Relaxed structures: HfS3

In HfS3, one Hf atom in 12 was replaced by Zr or Nb. All runs used one cell of 48 atoms, in which the atoms and the lattice relaxed.

HfS3 (P21/m), relaxed in r2SCAN+D3(BJ) (our DFT code):
{"group": "P2_1/m", "cell": {"a": 5.104, "b": 3.595, "c": 8.968, "beta": 97.35}, "sites": [["Hf", "2e", 0.2155, 0.75, 0.3452], ["S", "2e", 0.0288, 0.75, 0.8277], ["S", "2e", 0.2622, 0.25, 0.5534], ["S", "2e", 0.3772, 0.25, 0.1696]]}

HfS3 (P21/m), relaxed in r2SCAN+D3(BJ)-ATM (our DFT code):
{"group": "P2_1/m", "cell": {"a": 5.113, "b": 3.598, "c": 9.02, "beta": 97.33}, "sites": [["Hf", "2e", 0.2156, 0.75, 0.346], ["S", "2e", 0.028, 0.75, 0.8262], ["S", "2e", 0.2621, 0.25, 0.553], ["S", "2e", 0.3775, 0.25, 0.1717]]}

HfS3 (P21/m), relaxed in rev-vdW-DF2 (CP2K):
{"group": "P2_1/m", "cell": {"a": 5.11, "b": 3.574, "c": 8.886, "beta": 97.35}, "sites": [["Hf", "2e", 0.2155, 0.75, 0.3439], ["S", "2e", 0.0316, 0.75, 0.8295], ["S", "2e", 0.2625, 0.25, 0.5549], ["S", "2e", 0.3792, 0.25, 0.1671]]}

Zr substituting for Hf in HfS3 (P21/m), 1 in 12, relaxed in r2SCAN+D3(BJ) (our DFT code):
48
Lattice="-3.9345 0 -8.9118 10.2135 0 0.0307 0 -10.7945 0" pbc="T T T"
S -2.21 -9.918 -7.411
S 0.824 -9.895 -7.359
S 2.899 -9.895 -7.377
S 5.932 -9.918 -7.36
S -2.21 -6.273 -7.411
S 0.824 -6.297 -7.359
S 2.899 -6.297 -7.377
S 5.932 -6.274 -7.36
S -2.208 -2.699 -7.393
S 0.824 -2.699 -7.36
S 2.9 -2.699 -7.377
S 5.931 -2.699 -7.345
Hf 1.868 -8.096 -5.818
Zr 6.975 -8.096 -5.822
Hf 1.868 -4.497 -5.82
Hf 6.975 -4.493 -5.802
Hf 1.868 -0.9 -5.82
Hf 6.975 -0.904 -5.802
S -0.68 -8.096 -4.925
S 4.407 -8.096 -4.91
S -0.69 -4.497 -4.926
S 4.416 -4.496 -4.91
S -0.69 -0.901 -4.926
S 4.416 -0.901 -4.91
S 1.863 -9.897 -3.968
S 1.863 -6.295 -3.968
S 1.862 -2.699 -3.968
S 6.969 -9.907 -3.948
S 6.969 -6.285 -3.948
S 6.969 -2.699 -3.95
Hf -0.696 -9.896 -3.075
Hf 4.411 -9.896 -3.059
Hf -0.696 -6.296 -3.075
Hf 4.411 -6.296 -3.059
Hf -0.696 -2.699 -3.074
Hf 4.41 -2.699 -3.057
S 0.347 -8.096 -1.534
S 3.38 -8.096 -1.501
S 5.456 -8.096 -1.52
S 8.485 -8.096 -1.489
S 0.35 -4.497 -1.536
S 3.379 -4.498 -1.501
S 5.454 -4.497 -1.516
S 8.488 -4.497 -1.484
S 0.35 -0.9 -1.536
S 3.379 -0.899 -1.501
S 5.454 -0.9 -1.516
S 8.488 -0.9 -1.484

Zr substituting for Hf in HfS3 (P21/m), 1 in 12, relaxed in rVV10 (our DFT code):
48
Lattice="-4.0063 0 -8.9904 10.3239 0 0.0645 0 -10.9279 0" pbc="T T T"
S -2.237 -10.038 -7.493
S -2.237 -6.354 -7.493
S -2.233 -2.732 -7.476
S 0.818 -10.017 -7.424
S 2.928 -10.017 -7.444
S 5.981 -10.037 -7.406
S 0.818 -6.375 -7.424
S 2.928 -6.375 -7.444
S 5.981 -6.354 -7.406
S 0.818 -2.732 -7.425
S 2.929 -2.732 -7.444
S 5.98 -2.732 -7.393
Hf 1.878 -8.196 -5.866
Zr 7.04 -8.196 -5.852
Hf 1.878 -4.553 -5.868
Hf 1.878 -0.911 -5.868
Hf 7.04 -4.55 -5.833
Hf 7.04 -0.914 -5.833
S -0.702 -8.196 -4.964
S -0.711 -4.552 -4.965
S -0.711 -0.912 -4.965
S 4.442 -8.196 -4.932
S 4.45 -4.552 -4.931
S 4.45 -0.912 -4.931
S 1.867 -10.019 -3.991
S 7.029 -10.027 -3.955
S 1.867 -6.373 -3.991
S 7.029 -6.364 -3.955
S 1.867 -2.732 -3.992
S 7.029 -2.732 -3.956
Hf -0.723 -10.018 -3.09
Hf 4.44 -10.018 -3.056
Hf -0.723 -6.374 -3.09
Hf 4.44 -6.374 -3.056
Hf -0.723 -2.732 -3.088
Hf 4.439 -2.732 -3.054
S 0.337 -8.196 -1.531
S 3.39 -8.196 -1.479
S 5.5 -8.196 -1.5
S 0.339 -4.553 -1.534
S 3.388 -4.554 -1.478
S 5.499 -4.553 -1.496
S 0.339 -0.911 -1.534
S 3.388 -0.91 -1.478
S 5.499 -0.911 -1.496
S 8.55 -8.196 -1.449
S 8.552 -4.553 -1.445
S 8.552 -0.911 -1.445

Zr substituting for Hf in HfS3 (P21/m), 1 in 12, relaxed in r2SCAN+D3(BJ)-ATM (our DFT code):
48
Lattice="-3.9401 0 -8.9595 10.2316 0 0.0292 0 -10.8051 0" pbc="T T T"
S -2.214 -9.928 -7.434
S 0.829 -9.904 -7.387
S 2.904 -9.904 -7.4
S 5.946 -9.928 -7.389
S -2.214 -6.279 -7.434
S 0.829 -6.303 -7.387
S 2.904 -6.303 -7.4
S 5.946 -6.28 -7.389
S -2.211 -2.701 -7.416
S 0.829 -2.701 -7.388
S 2.905 -2.701 -7.401
S 5.945 -2.701 -7.374
Hf 1.872 -8.104 -5.843
Zr 6.987 -8.104 -5.847
Hf 1.872 -4.502 -5.844
Hf 6.987 -4.498 -5.828
Hf 1.872 -0.901 -5.844
Hf 6.987 -0.905 -5.828
S -0.681 -8.104 -4.949
S 4.415 -8.104 -4.934
S -0.69 -4.501 -4.949
S 4.425 -4.501 -4.934
S -0.69 -0.901 -4.949
S 4.425 -0.902 -4.934
S 1.866 -9.907 -3.993
S 6.982 -9.917 -3.974
S 1.866 -6.301 -3.993
S 6.982 -6.291 -3.974
S 1.866 -2.701 -3.993
S 6.982 -2.701 -3.975
Hf -0.696 -9.906 -3.099
Hf 4.42 -9.905 -3.084
Hf -0.696 -6.302 -3.099
Hf 4.42 -6.302 -3.084
Hf -0.696 -2.701 -3.098
Hf 4.419 -2.701 -3.082
S 0.346 -8.104 -1.555
S 0.348 -4.501 -1.557
S 0.348 -0.901 -1.557
S 3.388 -8.104 -1.526
S 5.464 -8.104 -1.542
S 8.502 -8.104 -1.515
S 3.386 -4.502 -1.526
S 5.462 -4.502 -1.538
S 8.505 -4.502 -1.51
S 3.386 -0.9 -1.526
S 5.462 -0.901 -1.538
S 8.505 -0.901 -1.51

Zr substituting for Hf in HfS3 (P21/m), 1 in 12, relaxed in rev-vdW-DF2 (CP2K):
48
Lattice="-3.9474 0 -8.8335 10.2287 0 0.0384 0 -10.7317 0" pbc="T T T"
S -2.206 -9.865 -7.369
S -2.206 -6.232 -7.369
S 5.924 -9.864 -7.305
S 0.809 -9.837 -7.306
S 2.911 -9.838 -7.329
S 0.809 -6.26 -7.306
S 2.911 -6.26 -7.329
S 5.924 -6.233 -7.305
S -2.203 -2.683 -7.347
S 0.81 -2.683 -7.308
S 2.913 -2.683 -7.329
S 5.924 -2.683 -7.287
Hf 1.87 -8.049 -5.774
Zr 6.983 -8.049 -5.776
Hf 1.87 -4.471 -5.775
Hf 6.983 -4.468 -5.752
Hf 1.87 -0.895 -5.775
Hf 6.983 -0.898 -5.752
S -0.688 -8.049 -4.897
S 4.414 -8.049 -4.876
S -0.693 -4.469 -4.895
S 4.419 -4.469 -4.874
S -0.693 -0.897 -4.895
S 4.419 -0.897 -4.874
S 1.861 -9.839 -3.917
S 6.975 -9.849 -3.893
S 1.861 -6.259 -3.917
S 6.975 -6.249 -3.893
S 1.862 -2.683 -3.916
S 6.976 -2.683 -3.892
Hf -0.704 -9.838 -3.039
Hf 4.411 -9.838 -3.018
Hf -0.704 -6.26 -3.039
Hf 4.411 -6.26 -3.018
Hf -0.702 -2.683 -3.034
Hf 4.413 -2.683 -3.013
S 0.358 -8.049 -1.51
S 3.37 -8.049 -1.462
S 5.473 -8.049 -1.487
S 0.36 -4.472 -1.508
S 3.369 -4.472 -1.461
S 5.472 -4.473 -1.483
S 0.36 -0.894 -1.508
S 3.369 -0.894 -1.461
S 5.472 -0.893 -1.483
S 8.484 -8.049 -1.445
S 8.486 -4.471 -1.441
S 8.486 -0.894 -1.441

Nb substituting for Hf in HfS3 (P21/m), 1 in 12, relaxed in r2SCAN+D3(BJ) (our DFT code):
48
Lattice="-3.9223 0 -8.9196 10.1877 0 0.0283 0 -10.718 0" pbc="T T T"
S -2.215 -9.756 -7.384
S 0.82 -9.829 -7.388
S 2.895 -9.828 -7.405
S -2.215 -6.321 -7.384
S 0.82 -6.248 -7.388
S 2.895 -6.249 -7.405
S -2.202 -2.68 -7.399
S 0.819 -2.68 -7.378
S 2.895 -2.68 -7.395
S 5.918 -2.68 -7.353
S 5.931 -9.757 -7.34
S 5.931 -6.32 -7.34
Hf 1.864 -8.039 -5.851
Nb 6.957 -8.039 -5.769
Hf 1.864 -4.466 -5.832
Hf 6.958 -4.49 -5.8
Hf 1.864 -0.893 -5.832
Hf 6.958 -0.869 -5.8
S -0.718 -8.039 -4.943
S 4.436 -8.039 -4.929
S -0.686 -4.474 -4.934
S 4.405 -4.475 -4.922
S -0.686 -0.885 -4.934
S 4.405 -0.884 -4.922
S 1.859 -9.811 -3.984
S 6.952 -9.8 -3.954
S 1.859 -6.266 -3.984
S 6.952 -6.277 -3.954
S 1.858 -2.68 -3.975
S 6.953 -2.68 -3.965
Hf -0.694 -9.824 -3.075
Hf 4.403 -9.824 -3.062
Hf -0.694 -6.253 -3.075
Hf 4.403 -6.253 -3.062
Hf -0.697 -2.68 -3.082
Hf 4.405 -2.68 -3.072
S 0.354 -8.039 -1.534
S 3.366 -8.039 -1.506
S 5.443 -8.039 -1.514
S 8.464 -8.039 -1.483
S 0.352 -4.466 -1.533
S 3.373 -4.466 -1.502
S 5.448 -4.464 -1.522
S 8.464 -4.467 -1.483
S 0.352 -0.893 -1.533
S 3.373 -0.893 -1.502
S 5.448 -0.895 -1.522
S 8.464 -0.892 -1.483

Nb substituting for Hf in HfS3 (P21/m), 1 in 12, relaxed in rVV10 (our DFT code):
48
Lattice="-3.994 0 -8.9984 10.3001 0 0.0611 0 -10.8567 0" pbc="T T T"
S 0.815 -9.957 -7.453
S 2.925 -9.955 -7.472
S -2.241 -9.883 -7.467
S -2.241 -6.402 -7.467
S 0.815 -6.329 -7.453
S 2.925 -6.33 -7.472
S -2.229 -2.714 -7.484
S 2.925 -2.714 -7.462
S 5.983 -9.884 -7.39
S 5.983 -6.401 -7.39
S 0.813 -2.714 -7.442
S 5.969 -2.714 -7.403
Hf 1.875 -8.143 -5.9
Hf 1.875 -4.523 -5.88
Hf 1.875 -0.905 -5.88
Nb 7.023 -8.143 -5.799
Hf 7.025 -4.547 -5.832
Hf 7.025 -0.881 -5.832
S -0.738 -8.143 -4.981
S 4.471 -8.143 -4.951
S -0.707 -4.532 -4.972
S -0.707 -0.896 -4.972
S 4.44 -4.533 -4.944
S 4.44 -0.896 -4.944
S 1.864 -9.938 -4.008
S 7.014 -9.927 -3.963
S 7.014 -6.358 -3.963
S 1.864 -6.347 -4.008
S 1.863 -2.714 -3.999
S 7.014 -2.714 -3.972
Hf -0.72 -9.951 -3.089
Hf 4.432 -9.951 -3.06
Hf -0.72 -6.334 -3.089
Hf 4.432 -6.334 -3.06
Hf -0.723 -2.714 -3.096
Hf 4.434 -2.714 -3.069
S 0.345 -8.143 -1.532
S 3.375 -8.143 -1.487
S 5.489 -8.143 -1.495
S 0.342 -4.524 -1.53
S 3.383 -4.524 -1.479
S 5.494 -4.522 -1.503
S 0.342 -0.904 -1.53
S 3.383 -0.904 -1.479
S 5.494 -0.907 -1.503
S 8.531 -8.143 -1.447
S 8.531 -4.524 -1.445
S 8.531 -0.904 -1.445

Nb substituting for Hf in HfS3 (P21/m), 1 in 12, relaxed in r2SCAN+D3(BJ)-ATM (our DFT code):
48
Lattice="-3.9279 0 -8.9687 10.2062 0 0.0267 0 -10.7294 0" pbc="T T T"
S -2.218 -9.766 -7.407
S 0.825 -9.839 -7.417
S 2.9 -9.839 -7.43
S 5.945 -9.767 -7.368
S -2.218 -6.328 -7.407
S 0.825 -6.255 -7.417
S 2.9 -6.255 -7.43
S 5.945 -6.327 -7.368
S -2.206 -2.682 -7.423
S 0.824 -2.682 -7.406
S 2.901 -2.682 -7.419
S 5.932 -2.682 -7.382
Hf 1.867 -8.047 -5.876
Hf 1.867 -4.471 -5.858
Hf 1.867 -0.894 -5.858
Nb 6.97 -8.047 -5.795
Hf 6.971 -4.495 -5.826
Hf 6.971 -0.87 -5.826
S -0.719 -8.047 -4.967
S 4.445 -8.047 -4.954
S -0.687 -4.479 -4.959
S -0.687 -0.886 -4.959
S 4.414 -4.48 -4.947
S 4.414 -0.885 -4.947
S 1.863 -9.821 -4.01
S 6.966 -9.81 -3.98
S 1.863 -6.273 -4.01
S 6.966 -6.284 -3.98
S 1.862 -2.682 -4.001
S 6.966 -2.682 -3.991
Hf -0.695 -9.834 -3.1
Hf 4.412 -9.834 -3.088
Hf -0.695 -6.26 -3.1
Hf 4.412 -6.26 -3.088
Hf -0.697 -2.682 -3.107
Hf 4.414 -2.682 -3.097
S 0.353 -8.047 -1.556
S 0.35 -4.471 -1.555
S 0.35 -0.894 -1.555
S 3.374 -8.047 -1.532
S 5.451 -8.047 -1.536
S 8.481 -8.047 -1.51
S 3.38 -4.471 -1.528
S 5.456 -4.469 -1.544
S 8.48 -4.471 -1.511
S 3.38 -0.894 -1.528
S 5.456 -0.896 -1.544
S 8.48 -0.894 -1.511

Nb substituting for Hf in HfS3 (P21/m), 1 in 12, relaxed in rev-vdW-DF2 (CP2K):
48
Lattice="-3.9364 0 -8.8407 10.2029 0 0.0375 0 -10.6597 0" pbc="T T T"
S 2.906 -9.774 -7.353
S -2.211 -9.71 -7.352
S -2.211 -6.279 -7.352
S 2.906 -6.216 -7.353
S -2.197 -2.665 -7.357
S 0.803 -9.776 -7.332
S 5.924 -9.712 -7.292
S 5.924 -6.278 -7.292
S 0.803 -6.214 -7.332
S 0.804 -2.665 -7.323
S 2.908 -2.665 -7.344
S 5.912 -2.665 -7.296
Hf 1.861 -7.995 -5.803
Hf 6.968 -4.467 -5.751
Hf 1.864 -4.441 -5.787
Hf 1.864 -0.889 -5.787
Hf 6.968 -0.863 -5.751
Nb 6.964 -7.995 -5.721
S -0.724 -7.995 -4.909
S 4.439 -7.995 -4.892
S -0.691 -4.45 -4.901
S 4.408 -4.451 -4.885
S -0.691 -0.88 -4.901
S 4.408 -0.879 -4.885
S 1.857 -9.759 -3.93
S 6.958 -9.749 -3.898
S 1.857 -6.231 -3.93
S 6.958 -6.24 -3.898
S 1.857 -2.665 -3.922
S 6.959 -2.665 -3.909
Hf -0.701 -9.77 -3.034
Hf 4.403 -9.77 -3.018
Hf -0.701 -6.219 -3.034
Hf 4.403 -6.219 -3.018
Hf -0.703 -2.665 -3.043
Hf 4.405 -2.665 -3.029
S 0.365 -7.995 -1.503
S 3.352 -7.995 -1.468
S 5.46 -7.995 -1.478
S 0.362 -4.441 -1.503
S 3.361 -4.442 -1.462
S 5.464 -4.439 -1.487
S 0.362 -0.889 -1.503
S 3.361 -0.888 -1.462
S 5.464 -0.891 -1.487
S 8.459 -7.995 -1.439
S 8.461 -4.441 -1.437
S 8.461 -0.888 -1.437
